Relaxed structures: Sn6H18F2N2Pd

Hydrostatic pressure was applied to Sn6H18F2N2Pd. The atoms and the lattice relaxed at each pressure.

Sn6H18F2N2Pd (C2/m), at 1.5 GPa, relaxed in r2SCAN+rVV10:
{"group": "C2/m", "cell": {"a": 10.711, "b": 8.4, "c": 9.911, "beta": 121.69}, "sites": [["F", "4g", 0, 0.2329, 0], ["H", "4i", 0.1217, 0.5, 0.664], ["H", "8j", 0.0327, 0.3362, 0.806], ["H", "8j", 0.0757, 0.1652, 0.6726], ["H", "8j", 0.158, 0.1659, 0.3372], ["H", "8j", 0.2441, 0.096, 0.0482], ["N", "4i", 0.1838, 0, 0.984], ["Pd", "2a", 0, 0, 0], ["Sn", "4i", 0.0764, 0.5, 0.2607], ["Sn", "4i", 0.1796, 0, 0.7665], ["Sn", "4i", 0.2346, 0.5, 0.5904]]}

Sn6H18F2N2Pd (C2/m), at 1.5 GPa, relaxed in rVV10:
{"group": "C2/m", "cell": {"a": 10.783, "b": 8.308, "c": 10.124, "beta": 122.17}, "sites": [["F", "4g", 0, 0.2403, 0], ["H", "4i", 0.1223, 0.5, 0.6648], ["H", "8j", 0.0393, 0.3333, 0.8081], ["H", "8j", 0.0727, 0.168, 0.667], ["H", "8j", 0.1577, 0.1694, 0.3398], ["H", "8j", 0.2441, 0.0977, 0.0421], ["N", "4i", 0.1823, 0, 0.979], ["Pd", "2a", 0, 0, 0], ["Sn", "4i", 0.0723, 0.5, 0.2602], ["Sn", "4i", 0.179, 0, 0.7622], ["Sn", "4i", 0.2333, 0.5, 0.5897]]}

Sn6H18F2N2Pd (C2/m), at 3 GPa, relaxed in r2SCAN+rVV10:
{"group": "C2/m", "cell": {"a": 10.549, "b": 7.952, "c": 9.728, "beta": 121.47}, "sites": [["F", "4g", 0, 0.2467, 0], ["H", "4i", 0.0442, 0, 0.67], ["H", "8j", 0.0817, 0.3266, 0.651], ["H", "8j", 0.1829, 0.1738, 0.3361], ["H", "8j", 0.2072, 0.1007, 0.9658], ["H", "8j", 0.2387, 0.3298, 0.1902], ["N", "4i", 0.2085, 0, 0.0316], ["Pd", "2a", 0, 0, 0], ["Sn", "4i", 0.0772, 0.5, 0.7526], ["Sn", "4i", 0.1428, 0, 0.4091], ["Sn", "4i", 0.1882, 0.5, 0.2563]]}

Sn6H18F2N2Pd (C2/m), at 3 GPa, relaxed in rVV10:
{"group": "C2/m", "cell": {"a": 10.641, "b": 7.908, "c": 9.806, "beta": 120.7}, "sites": [["F", "4g", 0, 0.2533, 0], ["H", "4i", 0.0444, 0, 0.6677], ["H", "8j", 0.0811, 0.3249, 0.6466], ["H", "8j", 0.1836, 0.1765, 0.3382], ["H", "8j", 0.2115, 0.1021, 0.9702], ["H", "8j", 0.241, 0.3279, 0.187], ["N", "4i", 0.2103, 0, 0.0346], ["Pd", "2a", 0, 0, 0], ["Sn", "4i", 0.0758, 0.5, 0.7497], ["Sn", "4i", 0.1419, 0, 0.4108], ["Sn", "4i", 0.1896, 0.5, 0.2548]]}

Sn6H18F2N2Pd (C2/m), at 6 GPa, relaxed in r2SCAN+rVV10:
{"group": "C2/m", "cell": {"a": 10.326, "b": 7.419, "c": 9.454, "beta": 120.03}, "sites": [["F", "4g", 0, 0.2664, 0], ["H", "4i", 0.0477, 0, 0.6866], ["H", "8j", 0.0699, 0.3159, 0.6319], ["H", "8j", 0.1915, 0.1823, 0.341], ["H", "8j", 0.217, 0.1072, 0.9781], ["H", "8j", 0.2486, 0.1781, 0.8155], ["N", "4i", 0.2156, 0, 0.0452], ["Pd", "2a", 0, 0, 0], ["Sn", "4i", 0.0705, 0.5, 0.74], ["Sn", "4i", 0.1418, 0, 0.413], ["Sn", "4i", 0.1896, 0.5, 0.2481]]}

Sn6H18F2N2Pd (C2/m), at 6 GPa, relaxed in rVV10:
{"group": "C2/m", "cell": {"a": 10.434, "b": 7.426, "c": 9.528, "beta": 119.37}, "sites": [["F", "4g", 0, 0.2716, 0], ["H", "4i", 0.0479, 0, 0.6806], ["H", "8j", 0.0722, 0.3152, 0.6288], ["H", "8j", 0.1892, 0.1842, 0.3408], ["H", "8j", 0.2193, 0.1081, 0.98], ["H", "8j", 0.2481, 0.1788, 0.8182], ["N", "4i", 0.2158, 0, 0.0457], ["Pd", "2a", 0, 0, 0], ["Sn", "4i", 0.0715, 0.5, 0.7382], ["Sn", "4i", 0.1405, 0, 0.4143], ["Sn", "4i", 0.1887, 0.5, 0.2465]]}
